Relaxed structures: FeNi3B2

One point defect at a time was put into FeNi3B2: B vacancy (next to 2 B, 4 Fe and 4 Ni); Ni vacancy (next to 4 B, 4 Fe and 7 Ni); Fe-on-Ni antisite (next to 4 B, 1 Fe and 10 Ni). The perfect cell has 36 atoms. Its lattice was held, and the atoms relaxed.

A neutral B vacancy (next to 2 B, 4 Fe and 4 Ni) in FeNi3B2 (C2), 36-atom cell, spin-polarized, relaxed in PBEsol:
35
Lattice="-6.4896 0 0.0227 1.0301 0 -6.4181 3.2448 -7.4031 -0.0113" pbc="T T T"
Ni -0.906 -3.918 -6.156
Ni 2.332 -6.395 -6.134
Ni -4.15 -1.461 -6.144
Ni -2.162 -7.19 -5.058
Ni 1.06 -4.713 -5.059
Ni -2.163 -2.248 -5.061
B -0.851 -5.556 -4.862
B -4.09 -3.084 -4.797
B -0.847 -0.632 -4.818
Ni 0.465 -7.17 -4.553
Ni -2.791 -4.728 -4.527
Ni 0.476 -2.267 -4.538
Fe 2.41 -6.347 -3.462
Fe -0.779 -3.943 -3.47
Fe -4.029 -1.414 -3.451
B -2.73 -3.086 -3.198
B 0.515 -0.607 -3.209
Fe -1.38 -6.347 -2.956
Fe 1.809 -3.943 -2.948
Fe -1.431 -1.414 -2.945
Ni 0.565 -7.17 -1.865
Ni -2.669 -4.728 -1.869
Ni 0.554 -2.267 -1.88
B 1.881 -5.556 -1.556
B -1.37 -3.084 -1.598
B -4.612 -0.632 -1.578
Ni 3.192 -7.19 -1.36
Ni -0.03 -4.713 -1.359
Ni -3.297 -2.248 -1.334
Ni -1.302 -6.395 -0.284
Ni -1.309 -1.461 -0.252
Ni -4.553 -3.918 -0.239
B -3.245 -5.56 0.011
B 0 -3.106 0
B -3.245 -0.619 0.011

A neutral Ni vacancy (next to 4 B, 4 Fe and 7 Ni) in FeNi3B2 (C2), 36-atom cell, spin-polarized, relaxed in PBEsol:
35
Lattice="-6.4896 0 0.0227 1.0301 0 -6.4181 3.2448 -7.4031 -0.0113" pbc="T T T"
B -2.21 -5.568 -6.398
B 1.034 -3.101 -6.415
B -2.209 -0.653 -6.393
Ni -4.138 -1.466 -6.153
Ni 2.3 -6.423 -6.127
Ni -0.894 -3.959 -6.143
Ni -2.18 -7.174 -5.062
Ni 1.07 -4.748 -5.051
Ni -2.138 -2.257 -5.097
B -0.881 -0.647 -4.853
B -0.826 -5.586 -4.75
B -4.058 -3.07 -4.778
Ni -2.786 -4.75 -4.516
Ni 0.519 -2.241 -4.528
Fe -3.914 -1.235 -3.56
Fe 2.346 -6.427 -3.513
Fe -0.809 -3.864 -3.449
B 0.46 -5.566 -3.215
B -2.761 -3.059 -3.246
B 0.551 -0.601 -3.2
Fe 1.806 -3.914 -2.957
Fe -1.397 -1.405 -2.972
Fe -1.416 -6.349 -2.942
Ni 0.561 -7.184 -1.858
Ni -2.702 -4.714 -1.866
Ni 0.575 -2.251 -1.888
B 1.86 -5.558 -1.604
B -1.372 -3.096 -1.589
B -4.609 -0.594 -1.582
Ni 3.204 -7.167 -1.35
Ni -3.314 -2.244 -1.396
Ni -0.074 -4.738 -1.325
Ni -1.307 -1.479 -0.27
Ni -4.563 -3.938 -0.235
Ni -1.274 -6.44 -0.129

A neutral Fe-on-Ni antisite (next to 4 B, 1 Fe and 10 Ni) in FeNi3B2 (C2), 36-atom cell, spin-polarized, relaxed in PBEsol:
36
Lattice="-6.4896 0 0.0227 1.0301 0 -6.4181 3.2448 -7.4031 -0.0113" pbc="T T T"
B -2.193 -5.562 -6.393
B 1.035 -3.084 -6.41
Ni 2.341 -6.396 -6.163
Ni -0.895 -3.901 -6.157
Ni -4.149 -1.465 -6.136
Ni -2.161 -7.185 -5.056
Ni 1.074 -4.727 -5.076
Ni -2.164 -2.247 -5.064
B -0.862 -5.553 -4.854
B -4.093 -3.088 -4.809
B -0.837 -0.619 -4.806
Ni 0.462 -7.187 -4.549
Ni -2.78 -4.722 -4.532
Ni 0.466 -2.269 -4.541
Fe 2.448 -6.363 -3.471
Fe -0.799 -3.91 -3.451
Fe -4.049 -1.427 -3.437
B 0.53 -5.554 -3.193
B -2.734 -3.088 -3.203
B 0.508 -0.62 -3.219
Fe 1.829 -3.89 -2.965
Fe -1.412 -1.442 -2.951
Fe -1.41 -6.353 -2.937
Ni 0.583 -7.2 -1.89
Ni -2.69 -4.729 -1.859
Ni 0.561 -2.262 -1.87
B 1.867 -5.55 -1.607
B -1.367 -3.08 -1.586
B -4.595 -0.621 -1.56
Ni 3.193 -7.181 -1.356
Ni -0.067 -4.73 -1.326
Ni -3.294 -2.268 -1.332
Fe -1.311 -6.39 -0.274
Ni -1.315 -1.45 -0.254
Ni -4.564 -3.932 -0.247
B -3.26 -0.617 -0.007
